Orthorhombic Cs2PtIBr2Cl from first principles

This crystal was modelled from Cs2PtCl4 (Cmcm) by replacing 25% of the Cl by I in an ordered pattern, then replacing 66.7% of the Cl by Br in an ordered pattern.

The geometry is from PBEsol (our DFT code, 420 eV cutoff) under symmetry constraints. Single-point runs followed with the hybrid HSE06@PBE (GPAW). Values from the machine-learned potential PET-OMat-S follow a separate relaxation.

Spin-orbit coupling is left out of the properties listed below, though the crystal holds I and Pt.

The crystal is orthorhombic (Amm2). Its primitive cell in POSCAR format:
Cs2PtIBr2Cl
1.0
5.4902 -5.3631 0
5.4902 5.3631 0
0 0 4.8821
I Br Cl Cs Pt
1 2 1 2 1
Direct
0.2374 0.7626 0
0.2179 0.2258 0
0.7742 0.7821 0
0.78 0.22 0
0.9742 0.481 0.5
0.519 0.0258 0.5
0.9974 0.0026 0

Cs has 4 Br at 3.62 to 3.67, 2 Cl at 3.51 and 2 I at 3.86 Å; Pt has 2 Br at 2.44, 1 Cl at 2.33 and 1 I at 2.57 Å.

Band gap (eV): PBEsol gives 1.61, HSE06@PBE gives 2.85
Volume per atom (Å³): PBEsol gives 41.07, PET-OMat-S gives 45.49
Mean static permittivity: PBEsol gives 5.5
Bulk modulus (GPa): PBEsol gives 10, PET-OMat-S gives 8
Mean electronic permittivity: PBEsol gives 3.07
Shear modulus (GPa): PBEsol gives 6, PET-OMat-S gives 5

In PBEsol the gap is direct; the valence edge is mainly Pt d and I p; the conduction edge is mainly Pt d and Br p.

At 0 K, PBEsol finds no imaginary vibration at the zone centre.

Computing times, on virtual CPUs of a shared Intel Xeon (Granite Rapids) server
Method | k-points | One run
PBEsol (our DFT code) | 4×4×6 | 98 s on 1 CPU
HSE06@PBE (GPAW) | 2×2×3 | not given
PET-OMat-S | n/a | under 1 s on 1 CPU
One run is the wall time to compute the 7-atom cell from scratch, at fixed geometry with those k-points, plus any analysis of its bands, orbitals and charges, which differs between methods.